Computed properties of V3BiSb (R-3m)

This crystal was derived from V3Sb2 (R-3m) by replacing 50% of the Sb by Bi in an ordered pattern.

The geometry is from r2SCAN (VASP, 500 eV cutoff) under symmetry constraints. Single-point runs followed with rev-vdW-DF2 (VASP). Values from PBEsol (GPAW) and the machine-learned potential PET-MAD-S 1.6 follow a separate relaxation.

Computing times, on virtual CPUs of a shared Intel Xeon server
Method | k-points | One run
r2SCAN (VASP) | 7×7×7 | not given
r2SCAN (GPAW) | 7×7×7 | 8 min on 8 CPUs
PBEsol (GPAW) | 7×7×7 | 2.6 min on 8 CPUs
rev-vdW-DF2 (VASP) | 7×7×7 | not given
MS2 (VASP) | 7×7×7 | not given
PET-MAD-S 1.6 | n/a | under 1 s on 1 CPU
One run is the wall time to compute the 10-atom cell from scratch, at fixed geometry with those k-points, plus any analysis of its bands, orbitals and charges, which differs between methods.

A machine-learned potential finds that this structure, once disturbed, distorts and gains at least 15 meV per atom. The density of states is a broadened average over interpolated bands, and can be 20% or more from the value at the Fermi level itself.

The crystal is trigonal (R-3m). Its primitive cell in POSCAR format:
V3BiSb
1.0
-5.6153 0 0
2.8076 -4.863 0
2.8076 1.621 6.6897
V Bi Sb
6 2 2
Direct
0.7351 0.6001 0.3353
0.7351 0.135 0.3353
0.2003 0.6001 0.3353
0.7997 0.3999 0.6647
0.2649 0.3999 0.6647
0.2649 0.865 0.6647
0.2041 0.1021 0.3062
0.7959 0.8979 0.6938
0.6606 0.3303 0.9909
0.3394 0.6697 0.0091

At 0 K, PET-MAD-S 1.6 finds almost no stiffness against one strain.

Property | r2SCAN | PBEsol | PET-MAD-S 1.6 | rev-vdW-DF2
Formation energy (eV/atom) | −0.017 | −0.026 | −0.030 | n/a
Volume per atom (Å³) | 18.27 | 17.72 | 18.30 | n/a
Density of states within 0.4 eV of E_F (states/eV per atom) | 0.82 | 0.94 | n/a | 0.92

It has no band gap in r2SCAN, and the states at the Fermi level are mainly V d.